Relaxed structures: TaSn2S4Se2

In TaSn2S4Se2, every Ta atom was replaced by V or W. Each began in the structure of TaSn2S4Se2, and the atoms and the lattice relaxed within its symmetry.

TaSn2S4Se2 (C2/m), relaxed in rVV10:
{"group": "C2/m", "cell": {"a": 13.566, "b": 3.667, "c": 8.92, "beta": 101.14}, "sites": [["S", "4i", 0.1296, 0.5, 0.0237], ["S", "4i", 0.1936, 0.5, 0.6433], ["Se", "4i", 0.0123, 0, 0.2968], ["Sn", "4i", 0.1688, 0.5, 0.3363], ["Ta", "2a", 0, 0, 0]]}

VSn2S4Se2 (C2/m), held on the lattice of TaSn2S4Se2, spin-polarized, relaxed in rVV10:
{"group": "C2/m", "cell": {"a": 13.565, "b": 3.667, "c": 8.922, "beta": 101.15}, "sites": [["S", "4i", 0.1239, 0.5, 0.025], ["S", "4i", 0.1935, 0.5, 0.6414], ["Se", "4i", 0.0124, 0, 0.2908], ["Sn", "4i", 0.169, 0.5, 0.3272], ["V", "2a", 0, 0, 0]]}
